Relaxed structures: Si

One point defect at a time was put into pure Si: Si vacancy; Si interstitial; Li interstitial. The perfect cell has 54 atoms. Its lattice was held, and the atoms relaxed.

A neutral Si vacancy in Si (Fd-3m), 54-atom cell, spin-polarized, relaxed in r2SCAN (VASP):
{"group": "F-43m", "cell": {"a": 16.319}, "sites": [["Si", "4b", 0, 0, 0.5], ["Si", "16e", 0.0833, 0.0833, 0.4167], ["Si", "16e", 0.0834, 0.0834, 0.0834], ["Si", "16e", 0.1668, 0.1668, 0.1668], ["Si", "16e", 0.1696, 0.1696, 0.8304], ["Si", "24f", 0, 0, 0.1664], ["Si", "24g", 0.0831, 0.25, 0.25], ["Si", "48h", 0.0001, 0.1666, 0.6666], ["Si", "48h", 0.0848, 0.0848, 0.7499]]}

A neutral Si interstitial in Si (Fd-3m), 54-atom cell, relaxed in r2SCAN (VASP):
{"group": "F-43m", "cell": {"a": 16.319}, "sites": [["Si", "4a", 0, 0, 0], ["Si", "4b", 0, 0, 0.5], ["Si", "4c", 0.25, 0.25, 0.25], ["Si", "16e", 0.0832, 0.0832, 0.5832], ["Si", "16e", 0.0862, 0.0862, 0.9138], ["Si", "16e", 0.1669, 0.1669, 0.1669], ["Si", "16e", 0.1695, 0.1695, 0.8305], ["Si", "24f", 0, 0, 0.1693], ["Si", "24g", 0.0823, 0.25, 0.75], ["Si", "48h", 0.0003, 0.1665, 0.6665], ["Si", "48h", 0.084, 0.084, 0.2507]]}

A neutral Li interstitial in Si (Fd-3m), 54-atom cell, relaxed in r2SCAN (VASP):
{"group": "F-43m", "cell": {"a": 16.319}, "sites": [["Li", "4a", 0, 0, 0], ["Si", "4b", 0, 0, 0.5], ["Si", "4c", 0.25, 0.25, 0.25], ["Si", "16e", 0.0832, 0.0832, 0.5832], ["Si", "16e", 0.086, 0.086, 0.914], ["Si", "16e", 0.1668, 0.1668, 0.1668], ["Si", "16e", 0.1684, 0.1684, 0.8316], ["Si", "24f", 0, 0, 0.1678], ["Si", "24g", 0.0824, 0.25, 0.75], ["Si", "48h", 0, 0.1664, 0.6664], ["Si", "48h", 0.0837, 0.0837, 0.2501]]}
